Relaxed structures: LaAgSb2

Films of LaAgSb2 with (100) faces were cut to different thicknesses. Each has the bulk's composition, and bare surfaces. The in-plane lattice was held at the bulk's, and all atoms relaxed.

The (100) surface of LaAgSb2 (P4/nmm), 4.4 Å film, relaxed in PBEsol:
8
Lattice="4.3769 0 0 0 10.6546 0 0 0 15.1885" pbc="T T F"
Sb 0 10.076 5.658
Ag 2.188 0.706 6.734
Sb 2.188 4.87 6.754
La 2.188 8.11 6.944
La 0 2.545 8.244
Sb 0 5.784 8.435
Ag 0 9.949 8.454
Sb 2.188 0.579 9.53

The (100) surface of LaAgSb2 (P4/nmm), 6.6 Å film, relaxed in PBEsol:
12
Lattice="4.3769 0 0 0 10.6546 0 0 0 17.377" pbc="T T F"
Sb 0 9.152 6.217
Sb 2.188 5.163 6.538
La 0 2.69 6.559
Ag 2.188 10.629 6.862
Sb 2.188 2.109 8.688
Sb 0 5.198 8.688
La 2.188 7.759 8.688
Ag 0 10.513 8.688
Ag 2.188 10.629 10.515
La 0 2.69 10.818
Sb 2.188 5.163 10.839
Sb 0 9.152 11.16

The (100) surface of LaAgSb2 (P4/nmm), 8.8 Å film, relaxed in PBEsol:
16
Lattice="4.3769 0 0 0 10.6546 0 0 0 19.5654" pbc="T T F"
Sb 0 9.488 6.182
Sb 2.188 5.146 6.591
La 0 2.532 6.746
Ag 2.188 0.133 6.993
La 2.188 7.885 8.355
Sb 0 5.204 8.55
Ag 0 0.036 8.833
Sb 2.188 2.092 8.961
Sb 0 8.562 10.605
Ag 2.188 10.619 10.733
Sb 2.188 5.451 11.016
La 0 2.77 11.211
Ag 0 10.522 12.573
La 2.188 8.122 12.819
Sb 0 5.509 12.974
Sb 2.188 1.166 13.383
